Tetragonal Sn2Mo3Ge5 from first principles

This crystal was modelled from Sn2Si3Ge5 (I-4m2; itself made from SiGe by substitution) by replacing Si by Mo.

VASP relaxed the cell in PBEsol, with PBE PAW potentials (Ge_d, Mo_sv, Sn_d), a 500 eV cutoff, Gaussian smearing of 0.1 eV. A copy was also relaxed with the machine-learned potential PET-OMat-S and SCAN (VASP).

Computing times, on virtual CPUs of a shared server
Method | k-points | One run
PBEsol (VASP) | 7×7×7 | 2.1 min on 4 CPUs
SCAN (VASP) | 7×7×7 | 2.2 min on 4 CPUs
PET-OMat-S | n/a | under 1 s on 1 CPU
One run is the wall time to compute the 10-atom cell from scratch, at fixed geometry with those k-points, plus any analysis of its bands, orbitals and charges, which differs between methods.

An atom moved by 1.3 Å as the cell relaxed, so its bonds may not be those that it was built with. The cell's proportions changed by 61% as it relaxed. A machine-learned potential finds that this structure, once disturbed, distorts and gains at least 338 meV per atom. The density of states is a broadened average over interpolated bands, and can be 20% or more from the value at the Fermi level itself.

Formation energy (eV/atom): PBEsol gives 0.544, PET-OMat-S gives 0.530, SCAN gives 0.569
Volume per atom (Å³): PBEsol gives 22.98, PET-OMat-S gives 24.29, SCAN gives 23.51
Density of states at E_F (states/eV per atom): PBEsol gives 0.80, SCAN gives 0.73

It has no band gap in PBEsol, and the states at the Fermi level are mainly Mo d.

At 0 K, PET-OMat-S finds it unstable, with imaginary vibration at the zone centre (down to 113i cm⁻¹). In PBEsol it is unstable against its elements.

The crystal is tetragonal (I-4m2). Its primitive cell in POSCAR format:
Sn2Mo3Ge5
1.0
0 -4.7115 0
-4.7115 0 0
2.3558 -2.3558 -10.3508
Mo Ge Sn
3 5 2
Direct
0.7647 0.2353 0.4706
0.2353 0.7647 0.5294
0.5 0.5 0
0.25 0.25 0.5
0.8141 0.6859 0.3719
0.4663 0.0337 0.0673
0.0337 0.4663 0.9327
0.6859 0.8141 0.6281
0.8979 0.1021 0.2043
0.1021 0.8979 0.7957